Rh3Pt6Zn2Cd (C2/m)

This crystal was built from RhPt2Zn (Cmmm) by replacing 33.3% of the Zn by Cd in an ordered pattern.

r2SCAN: meta-GGA DFT (our DFT code), gave the structure
HSE06: hybrid DFT (our DFT code), relaxed for itself
PBEsol: plane-wave DFT (our DFT code), relaxed for itself

Computing times, on virtual CPUs of a shared AMD EPYC server
Method | k-points | One run
r2SCAN (our DFT code) | 6×6×5 | 1.9 min on 1 CPU
r2SCAN (VASP) | 6×6×5 | not given
PBEsol (our DFT code) | 6×6×5 | 69 s on 1 CPU
r2SCAN+rVV10+SOC (our DFT code) | 6×6×5 | 85 s on 4 CPUs
HSEsol (our DFT code) | 6×6×5 | 91 s on 8 CPUs
HSE06 (our DFT code) | 6×6×5 | 96 s on 8 CPUs
One run is the wall time to compute the 12-atom cell from scratch, at fixed geometry with those k-points, plus any analysis of its bands, orbitals and charges, which differs between methods.

HSE06 tends to make a metal's bands too wide and its moments too large, so a GGA is often nearer to measurement. The density of states is a broadened average over interpolated bands, and can be 20% or more from the value at the Fermi level itself.

The crystal is monoclinic (C2/m). Its primitive cell in POSCAR format:
Rh3Pt6Zn2Cd
1.0
-1.4892 4.5076 -2.7647
4.7472 -0.0118 -2.7647
-3.2566 -4.4939 -2.7623
Cd Zn Rh Pt
1 2 3 6
Direct
0.8333 0.8333 0.3333
0.1702 0.1702 0.6664
0.4964 0.4964 0.0002
0.0005 0.0005 0.9929
0.3333 0.3333 0.3333
0.6662 0.6662 0.6738
0.494 0.0048 0.9958
0.8333 0.3333 0.3333
0.1726 0.6618 0.6709
0.0048 0.494 0.9958
0.3333 0.8333 0.3333
0.6618 0.1726 0.6709

Method | Formation energy (eV/atom) | Volume per atom (Å³) | Bulk modulus (GPa) | Density of states within 0.4 eV of E_F (states/eV per atom)
r2SCAN | −0.290 | 14.77 | n/a | 0.74
HSE06 | −0.339 | 14.67 | n/a | 0.56
PBEsol | −0.252 | 14.52 | 242 | 0.76

It has no band gap in r2SCAN, and the states at the Fermi level are mainly Rh d and Pt d. It has none in HSEsol or HSE06 either. VdW-DF2 in the program VASP disagrees on the volume per atom, giving 16.74 Å³. BLYP in the program VASP disagrees on the volume per atom, giving 16.15 Å³.

At 0 K, r2SCAN finds no imaginary vibration at the zone centre. Its r2SCAN energy of mixing from RhPt2Zn and RhPt2Cd in the Cmmm structure is +6 meV/atom.